Trigonal SbPS4 from first principles

This crystal was built from SbVS4 (P3m1; itself made from SnS2 by substitution) by replacing V by P.

Structure relaxed by PBE+D3(BJ) in the program VASP.

Computing times, on virtual CPUs of a shared server
Method | k-points | One run
PBE+D3(BJ) (VASP) | 12×12×3 | 83 s on 1 CPU
SCAN (VASP) | 12×12×3 | 5.2 min on 1 CPU
One run is the wall time to compute the 6-atom cell from scratch, at fixed geometry with those k-points, plus any analysis of its bands, orbitals and charges, which differs between methods.

A machine-learned potential finds that this structure, once disturbed, distorts and gains at least 47 meV per atom. The density of states is a broadened average over interpolated bands, and can be 20% or more from the value at the Fermi level itself. The formation energy's elemental references include orthorhombic P and the S8 molecule.

The crystal is trigonal (P3m1). Its primitive cell in fractional coordinates:
a, b, c = 3.464, 3.464, 11.671 Å; α, β, γ = 90°, 90°, 120°
S 0.6667 0.3333 0.7655
S 0.3333 0.6667 0.2374
S 0 0 0.013
S 0 0 0.484
P 0.6667 0.3333 0.1253
Sb 0.3333 0.6667 0.6248

Property | PBE+D3(BJ)
Formation energy (eV/atom) | −0.114
Volume per atom (Å³) | 20.21
Density of states at E_F (states/eV per atom) | 0.50

It has no band gap in PBE+D3(BJ), and the states at the Fermi level are mainly S p.